Crystal record: Pb2ZrTiO6 (Imm2)

The starting structure is that of PbZrO3 (Amm2), with 1/2 of the Zr replaced by Ti in one ordered arrangement.

VASP relaxed the cell in PBEsol, with PBE PAW potentials (O, Ti_sv, Zr_sv, Pb_d), a 520 eV cutoff, Gaussian smearing of 0.02 eV. That geometry also served for the hybrid HSE06 (VASP) and local-orbital PBEsol+U (SIESTA; U = 3.5 eV on Ti 3d).

Computing times, on virtual CPUs of a shared server
Method | k-points | One run
PBEsol (VASP) | 6×6×6 | not given
PBEsol+U (SIESTA) | 6×6×6 | 1.9 min on 4 CPUs
rSCAN (VASP) | 6×6×6 | not given
HSE06 (VASP) | 3×3×3 | not given
One run is the wall time to compute the 10-atom cell from scratch, at fixed geometry with those k-points, plus any analysis of its bands, orbitals and charges, which differs between methods.

The HSE06 k-mesh misses a band edge, which was reached by a step of 0.46 eV along the PBEsol bands. Spin-orbit coupling is left out of the properties listed below, though the crystal holds Pb.

Orthorhombic, Imm2 (No. 44), with a = 5.722 Å, b = 8.024 Å, c = 5.803 Å
O 4c (0.249, 0, 0.201), 4d (0, 0.258, 0.449), 4c (0.268, 0, 0.714)
Ti 2b (0, 1/2, 0.495)
Zr 2a (0, 0, 0.493)
Pb 4d (0, 0.255, 0.035)

Zr has 6 O at 2.00 to 2.21 Å; Ti has 6 O at 1.87 to 2.10 Å; Pb has 5 O at 2.41 to 2.68 Å.

At 0 K, the machine-learned potential MACE-MPA-0 finds a vibration that is very soft or unstable.

Property | PBEsol | HSE06 | PBEsol+U
Band gap (eV) | 2.30 | 3.82 | 2.59
Formation energy (eV/atom) | −2.486 | n/a | n/a
Volume per atom (Å³) | 13.32 | n/a | n/a
Harmonic-mean electron mass (m_e) | 0.812 | n/a | 0.314
Harmonic-mean hole mass (m_e) | 0.50 | n/a | 0.50

In PBEsol the gap is indirect; the valence edge is mainly O p and Pb s; the conduction edge is mainly Ti d.

A sample of this composition has been made, with a cell that fits P4mm (Frantti et al., 2000).